Relaxed structures: MoIr

In MoIr, a fraction x of the Mo atoms was replaced by Ta. Every composition used one cell of 12 atoms with 6 of these sites, and the atoms and the lattice relaxed.

TaMo5Ir6 (Pmm2), relaxed in PBEsol (VASP):
{"group": "Pmm2", "cell": {"a": 2.76, "b": 13.39, "c": 4.785}, "sites": [["Ir", "1c", 0.5, 0, 0.4856], ["Ir", "1d", 0.5, 0.5, 0.5102], ["Ir", "2h", 0.5, 0.1695, 0.8356], ["Ir", "2h", 0.5, 0.336, 0.164], ["Mo", "1b", 0, 0.5, 0.0042], ["Mo", "2g", 0, 0.1685, 0.3468], ["Mo", "2g", 0, 0.3346, 0.6593], ["Ta", "1a", 0, 0, 0.9885]]}

Ta2MoIr3 (Pmc21), relaxed in PBEsol (VASP):
{"group": "Pmc2_1", "cell": {"a": 2.817, "b": 4.795, "c": 13.57}, "sites": [["Ir", "2b", 0.5, 0.1517, 0.4169], ["Ir", "2b", 0.5, 0.1832, 0.082], ["Ir", "2b", 0.5, 0.4717, 0.7496], ["Mo", "2a", 0, 0.319, 0.5858], ["Ta", "2a", 0, 0.0292, 0.246], ["Ta", "2a", 0, 0.3584, 0.9197]]}

Ta5MoIr6 (Pm), relaxed in PBEsol (VASP):
{"group": "Pm", "cell": {"a": 4.804, "b": 2.825, "c": 13.678, "beta": 90.8}, "sites": [["Ir", "1b", 0.1712, 0.5, 0.9159], ["Ir", "1b", 0.1784, 0.5, 0.5819], ["Ir", "1b", 0.46, 0.5, 0.2515], ["Ir", "1b", 0.5317, 0.5, 0.7479], ["Ir", "1b", 0.8207, 0.5, 0.0821], ["Ir", "1b", 0.8371, 0.5, 0.4194], ["Mo", "1a", 0.6744, 0, 0.5858], ["Ta", "1a", 0.0344, 0, 0.7452], ["Ta", "1a", 0.3219, 0, 0.0854], ["Ta", "1a", 0.3478, 0, 0.4198], ["Ta", "1a", 0.6697, 0, 0.9137], ["Ta", "1a", 0.9528, 0, 0.2515]]}
